Er2CoNi6As4 (Pmn21)

The starting structure is that of Pr2Ni7P4 (Pmn21), with Pr replaced by Er, the Ni on one of its sites replaced by Co, and P replaced by As.

VASP relaxed the atoms and the lattice in PBE, with PBE PAW potentials (Co, Ni_pv, As, Er_3), a 520 eV cutoff, Gaussian smearing of 0.1 eV and 7×3×3 k-points along the computed cell's own vectors. The spins are collinear and spin–orbit coupling is left out, so no moment has an orbital part. An atom's moment is the part within a sphere round it, so the atoms' moments needn't add up to the cell's.

Computing times, on virtual CPUs of a shared server
Method | k-points | Work | Runs | Total CPU time
PBE (VASP) | 7×3×3 | 1 cell of 26 atoms, relaxed | 5 | 12 h
A total includes any relaxation, mostly from another method's geometry, and further runs for band edges, spin states, other properties or references, whose cells and meshes can differ.

The 4f electrons of Er are frozen in the core, as in Er³⁺, so no computed moment includes theirs. By Hund's rules the free ion has 9 μB, from spin and orbit together, and a crystal's field can lower that. The PBE formation energy is against the pure elements, each relaxed by the same method, and has no fitted corrections. In a test on known compounds, such values lay typically 0.05 eV per atom from measured enthalpies, and over 0.18 in one case of ten. It doesn't show whether the crystal is stable against other compounds.

Property | Method and value
Net spin moment of the 26-atom cell, without the 4f electrons of Er | PBE gives 0.55 μB
Formation energy | PBE gives −0.644 eV/atom
Volume | PBE gives 14.46 Å³ per atom

In PBE the state given has parallel spins, and no gap or one of under 0.1 eV. Its spins started with sizes of 2.5 μB on Co and 1.5 μB on Ni. The crystal was first relaxed from a start with parallel spins, and two other patterns of signs were then tried at that geometry. Both ended with much the same moments as the first. An order that wasn't tried may lie lower. The relaxation kept the symmetry of the atoms and their starting spins. Any distortions of under 0.02 Å were then averaged out.

The crystal is orthorhombic, Pmn21 (No. 31), with a = 3.803 Å, b = 9.331 Å, c = 10.590 Å. These and the sites are of the conventional cell, and the computed one has 26 atoms.

Element | Site | Position | Spin moment in PBE, without the 4f electrons of Er (μB)
Co | 2a | 0, 0.2614, 0.9023 | 0.16
Ni | 2a | 0, 0.5743, 0.3351 | 0.02
Ni | 2a | 0, 0.3163, 0.2631 | 0.00
Ni | 2a | 0, 0.9025, 0.0756 | 0.03
Ni | 2a | 0, 0.9400, 0.4756 | 0.05
Ni | 2a | 0, 0.2738, 0.6643 | 0.00
Ni | 2a | 0, 0.6847, 0.5640 | 0.01
As | 2a | 0, 0.5195, 0.7266 | 0.00
As | 2a | 0, 0.8164, 0.2839 | 0.00
As | 2a | 0, 0.1554, 0.0932 | 0.00
As | 2a | 0, 0.1935, 0.4576 | 0.00
Er | 2a | 0, 0.5560, 0.0093 | 0.00
Er | 2a | 0, 0.9444, 0.7807 | 0.01